MnFe3Co2 (Pm)

The starting structure is that of Fe (Im-3m), with 1/3 of the Fe replaced by Co and 1/6 of the Fe replaced by Mn in one ordered arrangement.

Structure relaxed by PBEsol in the program VASP. Also run on that structure: v2-sregTM (VASP). Relaxed separately: r2SCAN (VASP).

Computing times, on virtual CPUs of a shared Intel Xeon server
Method | k-points | One run
PBEsol (VASP) | 15×9×5 | not given
v2-sregTM (VASP) | 15×9×5 | not given
r2SCAN (VASP) | 15×9×5 | not given
RPA@PBEsol (VASP) | n/a | not given
PBEsol+DMFT (w2dynamics) | 14×10×6 | 22 min on 16 CPUs
One run is the wall time to compute the 6-atom cell from scratch, at fixed geometry with those k-points, plus any analysis of its bands, orbitals and charges, which differs between methods. The RPA's time for a cell covers about twenty starts of its program, on the primitive cell and several k-meshes, which count as one run. DMFT's k-points and times are for primitive cells, which can have fewer atoms, and one run covers its bands and all the iterations of its loop.

The formation energy's elemental references include antiferromagnetic fcc Mn. v2-sregTM is a simplified and regularised form of Tao and Mo's meta-GGA. The density of states is a broadened average over interpolated bands, and can be 20% or more from the value at the Fermi level itself. The spins were started parallel, and another order may lie lower.

The crystal is monoclinic (Pm). Its primitive cell in JSON:
{"lattice_angstrom": [[2.4324, 0.0, 0.0006], [0.0, 3.9472, 0.0], [0.0016, 0.0, 6.845]], "species": ["Mn", "Fe", "Fe", "Fe", "Co", "Co"], "fractional": [[0.9948, 0.0, 0.9999], [0.3413, 0.5, 0.833], [0.9986, 0.5, 0.5], [0.338, 0.0, 0.3339], [0.665, 0.0, 0.6665], [0.6623, 0.5, 0.1667]]}

Method | Formation energy (eV/atom) | Spin moment per atom (μB) | Volume per atom (Å³) | Density of states at E_F (states/eV per atom)
PBEsol | 0.066 | 2.11 | 10.95 | 1.15
v2-sregTM | n/a | 2.19 | n/a | 0.85
r2SCAN | −0.076 | 2.55 | 11.81 | 0.52

It has no band gap in PBEsol, and the states at the Fermi level are mainly Fe d, Mn d and Co d. In Quantum ESPRESSO, PBEsol gives a density of states at E_F of 1.00 states/eV per atom. The machine-learned potential SevenNet-l3i5 has no result, as it relaxes the parent to another structure. Dynamical mean-field theory (PBEsol+DMFT in w2dynamics; U = 7.3 eV and J = 0.88 eV on Co d; U = 6.6 eV and J = 0.82 eV on Fe d; U = 6 eV and J = 0.76 eV on Mn d) describes the paramagnet at 600 K. Such results depend on U and J. The paramagnet is a bad metal, in which d electrons of Mn and Fe scatter too strongly to form quasiparticles, so it has no mass enhancement. It has unscreened d moments of up to 2.3 μB.

In PBEsol it is unstable against its elements. The RPA's numerical error is about 5 meV per atom in a crystal with a clear gap and 15 in one without (40 in a magnetic metal), or at times three times that, so it doesn't resolve smaller differences. Its formation energies count from magnetic elements whose own energies can be 0.1 to 0.2 eV per atom off. In RPA@PBEsol (VASP), at the PBEsol geometry and so with some strain energy, this crystal's formation energy from the elements is 0.013 eV/atom.